Cubic Pd4MgAl3 from first principles

Pd4MgAl3 was derived from PdAl (Pm-3m) by replacing 25% of the Al by Mg in an ordered pattern.

r2SCAN: meta-GGA DFT (VASP), gave the structure
HSE06: hybrid DFT (VASP), at the r2SCAN geometry
RPA@r2SCAN: random-phase approximation (VASP), at the r2SCAN geometry
PET-OMAD-S: machine-learned potential, relaxed for itself

Computing times, on virtual CPUs of a shared Intel Xeon server
Method | k-points | One run
r2SCAN (VASP) | 9×9×9 | 1.8 min on 1 CPU
HSE06 (VASP) | 8×8×8 | 16 min on 16 CPUs
RPA@r2SCAN (VASP) | n/a | 82 min on 16 CPUs
PET-OMAD-S | n/a | under 1 s on 1 CPU
One run is the wall time to compute the 8-atom cell from scratch, at fixed geometry with those k-points, plus any analysis of its bands, orbitals and charges, which differs between methods. HSE06 (VASP) takes its exact exchange from every second k-point along each axis. The RPA's time for a cell covers about twenty starts of its program, on the primitive cell and several k-meshes, which count as one run.

The RPA's numerical error is about 5 meV per atom in a crystal with a clear gap and 15 in one without, or at times three times that, so it doesn't resolve smaller differences. HSE06 tends to make a metal's bands too wide and its moments too large, so a GGA is often nearer to measurement. The density of states is a broadened average over interpolated bands, and can be 20% or more from the value at the Fermi level itself.

{"space_group": "Im-3m (No. 229)", "abc_angstrom": [6.143, 6.143, 6.143], "angles": [90, 90, 90], "sites": [["Mg", "2a", 0, 0, 0], ["Al", "6b", 0, 0, 0.5], ["Pd", "8c", 0.25, 0.25, 0.25]]}

Formation energy (eV/atom): r2SCAN gives −0.881, RPA@r2SCAN gives −0.873, PET-OMAD-S gives −0.863
Volume per atom (Å³): r2SCAN gives 14.49, PET-OMAD-S gives 14.34
Bulk modulus (GPa): r2SCAN gives 155, PET-OMAD-S gives 141
Density of states within 0.4 eV of E_F (states/eV per atom): r2SCAN gives 0.33, HSE06 gives 0.29
Shear modulus (GPa): r2SCAN gives 50, PET-OMAD-S gives 50
Debye temperature from elasticity (K): r2SCAN gives 352, PET-OMAD-S gives 351

It has no band gap in r2SCAN, and the states at the Fermi level are mainly Pd d and Pd p. It has none in HSE06 either. The force field EAM disagrees on the volume per atom, giving 16.60 Å³.

At 0 K, PBEsol in the program VASP finds no imaginary vibration at the zone centre. In RPA@r2SCAN (VASP), at the r2SCAN geometry, this crystal's energy of mixing from PdAl and PdMg in the Pm-3m structure is −12.8 meV/atom.